Computed properties of LaY4Cd5 (P4/mmm)

LaY4Cd5 was derived from LaY4In5 (P4/mmm) by replacing In by Cd.

The geometry is from r2SCAN (VASP, 450 eV cutoff) under symmetry constraints. Single-point runs followed with the hybrid HSE06 (VASP) and TASK (VASP). Values from PBEsol (Quantum ESPRESSO) follow a separate relaxation.

Computing times, on virtual CPUs of a shared Intel Xeon server
Method | k-points | One run
r2SCAN (VASP) | 9×9×2 | not given
r2SCAN (GPAW) | 9×9×2 | 9.6 min on 8 CPUs
PBEsol (Quantum ESPRESSO) | 9×9×2 | not given
TASK (VASP) | 9×9×2 | not given
HSE06 (VASP) | 8×8×2 | not given
One run is the wall time to compute the 10-atom cell from scratch, at fixed geometry with those k-points, plus any analysis of its bands, orbitals and charges, which differs between methods. HSE06 (VASP) takes its exact exchange from every second k-point along each axis.

HSE06 tends to make a metal's bands too wide and its moments too large, so a GGA is often nearer to measurement. TASK is a meta-GGA for band gaps, whose exchange depends strongly on the kinetic energy density, with LDA correlation. The density of states is a broadened average over interpolated bands, and can be 20% or more from the value at the Fermi level itself.

The crystal is tetragonal (P4/mmm). Its primitive cell in POSCAR format:
LaY4Cd5
1.0
3.758 0 0
0 3.758 0
0 0 19.0316
Y Cd La
4 5 1
Direct
0 0 0.2073
0 0 0.7927
0 0 0.4026
0 0 0.5974
0.5 0.5 0.5
0.5 0.5 0.1133
0.5 0.5 0.8867
0.5 0.5 0.3046
0.5 0.5 0.6954
0 0 0

Formation energy (eV/atom): r2SCAN gives −0.409, PBEsol gives −0.364
Volume per atom (Å³): r2SCAN gives 26.88, PBEsol gives 25.69
Density of states at E_F (states/eV per atom): r2SCAN gives 0.94, HSE06 gives 0.63, PBEsol gives 1.21, TASK gives 0.68

It has no band gap in r2SCAN. It has none in HSE06 either. The machine-learned potential PET-MAD-S 1.6 has no result, as it relaxes the parent to another structure.